Relaxed structures: GaAl5N5Sb

In GaAl5N5Sb, every Ga atom was replaced by B or In. Each began in the structure of GaAl5N5Sb, and the atoms and the lattice relaxed within its symmetry.

BAl5N5Sb (P3m1), unstable to distortion according to a learned potential, relaxed in rev-vdW-DF2 (VASP):
{"group": "P3m1", "cell": {"a": 3.118, "c": 17.735}, "sites": [["Al", "1a", 0, 0, 0.0158], ["Al", "1a", 0, 0, 0.3], ["Al", "1b", "1/3", "2/3", 0.1579], ["Al", "1b", "1/3", "2/3", 0.4431], ["Al", "1b", "1/3", "2/3", 0.8735], ["B", "1a", 0, 0, 0.7579], ["N", "1a", 0, 0, 0.1219], ["N", "1a", 0, 0, 0.4062], ["N", "1a", 0, 0, 0.8399], ["N", "1b", "1/3", "2/3", 0.264], ["N", "1b", "1/3", "2/3", 0.9797], ["Sb", "1b", "1/3", "2/3", 0.6002]]}

InAl5N5Sb (P3m1), unstable to distortion according to a learned potential, relaxed in r2SCAN+rVV10 (VASP):
{"group": "P3m1", "cell": {"a": 3.115, "c": 19.067}, "sites": [["Al", "1a", 0, 0, 0.0293], ["Al", "1a", 0, 0, 0.2886], ["Al", "1b", "1/3", "2/3", 0.159], ["Al", "1b", "1/3", "2/3", 0.4188], ["Al", "1b", "1/3", "2/3", 0.8998], ["In", "1a", 0, 0, 0.7526], ["N", "1a", 0, 0, 0.1295], ["N", "1a", 0, 0, 0.3888], ["N", "1a", 0, 0, 0.8711], ["N", "1b", "1/3", "2/3", 0.2591], ["N", "1b", "1/3", "2/3", 0], ["Sb", "1b", "1/3", "2/3", 0.5635]]}

InAl5N5Sb (P3m1), unstable to distortion according to a learned potential, relaxed in rev-vdW-DF2 (VASP):
{"group": "P3m1", "cell": {"a": 3.136, "c": 19.095}, "sites": [["Al", "1a", 0, 0, 0.0287], ["Al", "1a", 0, 0, 0.2892], ["Al", "1b", "1/3", "2/3", 0.1589], ["Al", "1b", "1/3", "2/3", 0.4202], ["Al", "1b", "1/3", "2/3", 0.8985], ["In", "1a", 0, 0, 0.7504], ["N", "1a", 0, 0, 0.1294], ["N", "1a", 0, 0, 0.39], ["N", "1a", 0, 0, 0.8699], ["N", "1b", "1/3", "2/3", 0.2596], ["N", "1b", "1/3", "2/3", 0.9993], ["Sb", "1b", "1/3", "2/3", 0.5657]]}
